Relaxed structures: Ti3In

Films of Ti3In with (110) faces were cut to different thicknesses. Each has the bulk's composition, and bare surfaces. The in-plane lattice was held at the bulk's, and all atoms relaxed.

Ti3In (Fm-3m), spin-polarized, relaxed in PBEsol (our DFT code):
{"group": "Fm-3m", "cell": {"a": 6.541}, "sites": [["In", "4b", 0, 0, 0.5], ["Ti", "4a", 0, 0, 0], ["Ti", "8c", 0.25, 0.25, 0.25]]}

The (110) surface of Ti3In (Fm-3m), 4.6 Å film, spin-polarized, relaxed in PBEsol (our DFT code) (doubtful: the cells may differ in a second way, such as a distortion that only some of them made, so their differences needn't come from the stated change):
8
Lattice="4.6254 0 0 0 6.5413 0 0 0 15.3127" pbc="T T F"
In 2.313 0 6.012
Ti 2.313 3.271 6.289
Ti 0 1.57 6.895
Ti 0 4.971 6.895
Ti 2.313 1.701 8.417
Ti 2.313 4.841 8.417
Ti 0 0 9.024
In 0 3.271 9.3

The (110) surface of Ti3In (Fm-3m), 4.6 Å film, spin-polarized, relaxed in r2SCAN (VASP) (doubtful):
8
Lattice="4.6963 0 0 0 6.6415 0 0 0 15.3127" pbc="T T F"
In 2.348 0 6.131
Ti 2.348 3.321 6.34
Ti 0 1.629 6.802
Ti 0 5.012 6.802
Ti 2.348 1.691 8.51
Ti 2.348 4.95 8.51
Ti 0 0 8.973
In 0 3.321 9.182

The (110) surface of Ti3In (Fm-3m), 6.9 Å film, spin-polarized, relaxed in PBEsol (our DFT code) (doubtful: the cell's symmetry or starting geometry may have kept it from a lower structure):
12
Lattice="4.6254 0 0 0 6.5413 0 0 0 17.6254" pbc="T T F"
In 2.313 0 6.446
Ti 0 1.629 6.605
Ti 2.313 3.271 6.58
Ti 0 4.913 6.605
Ti 0 0 8.813
Ti 2.313 1.671 8.813
In 0 3.271 8.813
Ti 2.313 4.871 8.813
Ti 0 1.629 11.021
Ti 2.313 3.271 11.045
Ti 0 4.913 11.021
In 2.313 0 11.179

The (110) surface of Ti3In (Fm-3m), 6.9 Å film, spin-polarized, relaxed in r2SCAN (VASP) (doubtful):
12
Lattice="4.6963 0 0 0 6.6415 0 0 0 17.6254" pbc="T T F"
In 2.348 0 6.443
Ti 0 1.618 6.54
Ti 2.348 3.321 6.536
Ti 0 5.024 6.54
Ti 0 0 8.813
Ti 2.348 1.71 8.813
In 0 3.321 8.813
Ti 2.348 4.932 8.813
Ti 0 1.618 11.085
Ti 2.348 3.321 11.09
Ti 0 5.024 11.085
In 2.348 0 11.183

The (110) surface of Ti3In (Fm-3m), 9.3 Å film, spin-polarized, relaxed in PBEsol (our DFT code) (doubtful: the cells may differ in a second way, such as a distortion that only some of them made, so their differences needn't come from the stated change):
16
Lattice="4.6254 0 0 0 6.5413 0 0 0 19.9381" pbc="T T F"
Ti 2.313 3.271 5.961
In 2.313 0 6.327
Ti 0 1.861 6.801
Ti 0 4.68 6.801
Ti 2.313 1.886 8.433
Ti 2.313 4.656 8.433
Ti 0 0 8.674
In 0 3.271 9.373
In 2.313 0 10.565
Ti 2.313 3.271 11.264
Ti 0 1.385 11.505
Ti 0 5.156 11.505
Ti 2.313 1.409 13.137
Ti 2.313 5.132 13.137
In 0 3.271 13.611
Ti 0 0 13.977
